Relaxed structures: Fe3CoPt2Ni2

A uniaxial stress strained Fe3CoPt2Ni2 along [100]. Positive strain is tensile. Indices refer to the conventional cell of the ordered crystal (Pmmm). On the tetragonal axes of the simpler crystal in which Fe and Co aren't told apart, [100] is of the type <100>. The atoms and the rest of the lattice relaxed, so that the only stress is the imposed one.

Fe3CoPt2Ni2 (Pmmm), -1.5% uniaxial strain along [100], spin-polarized, relaxed in PBEsol (VASP):
{"group": "Pmmm", "cell": {"a": 3.599, "b": 3.691, "c": 7.213}, "sites": [["Co", "1e", 0, 0.5, 0], ["Fe", "1d", 0.5, 0, 0.5], ["Fe", "2t", 0.5, 0.5, 0.2458], ["Ni", "1b", 0.5, 0, 0], ["Ni", "1g", 0, 0.5, 0.5], ["Pt", "2q", 0, 0, 0.2485]]}

Fe3CoPt2Ni2 (Pmmm), -0.75% uniaxial strain along [100], spin-polarized, relaxed in PBEsol (VASP):
{"group": "Pmmm", "cell": {"a": 3.626, "b": 3.681, "c": 7.191}, "sites": [["Co", "1e", 0, 0.5, 0], ["Fe", "1d", 0.5, 0, 0.5], ["Fe", "2t", 0.5, 0.5, 0.2459], ["Ni", "1b", 0.5, 0, 0], ["Ni", "1g", 0, 0.5, 0.5], ["Pt", "2q", 0, 0, 0.2484]]}

Fe3CoPt2Ni2 (Pmmm), +0.75% uniaxial strain along [100], spin-polarized, relaxed in PBEsol (VASP):
{"group": "Pmmm", "cell": {"a": 3.662, "b": 3.681, "c": 7.147}, "sites": [["Co", "1b", 0.5, 0, 0], ["Fe", "1g", 0, 0.5, 0.5], ["Fe", "2t", 0.5, 0.5, 0.246], ["Ni", "1d", 0.5, 0, 0.5], ["Ni", "1e", 0, 0.5, 0], ["Pt", "2q", 0, 0, 0.2482]]}

Fe3CoPt2Ni2 (Pmmm), +1.5% uniaxial strain along [100], spin-polarized, relaxed in PBEsol (VASP):
{"group": "Pmmm", "cell": {"a": 3.654, "b": 3.709, "c": 7.127}, "sites": [["Co", "1b", 0.5, 0, 0], ["Fe", "1g", 0, 0.5, 0.5], ["Fe", "2t", 0.5, 0.5, 0.2461], ["Ni", "1d", 0.5, 0, 0.5], ["Ni", "1e", 0, 0.5, 0], ["Pt", "2q", 0, 0, 0.2481]]}

Fe3CoPt2Ni2 (Pmmm), +1.5% uniaxial strain along [100], other dimensions held, spin-polarized, relaxed in PBEsol (VASP):
{"group": "Pmmm", "cell": {"a": 3.672, "b": 3.709, "c": 7.169}, "sites": [["Co", "1b", 0.5, 0, 0], ["Fe", "1g", 0, 0.5, 0.5], ["Fe", "2t", 0.5, 0.5, 0.2458], ["Ni", "1d", 0.5, 0, 0.5], ["Ni", "1e", 0, 0.5, 0], ["Pt", "2q", 0, 0, 0.248]]}
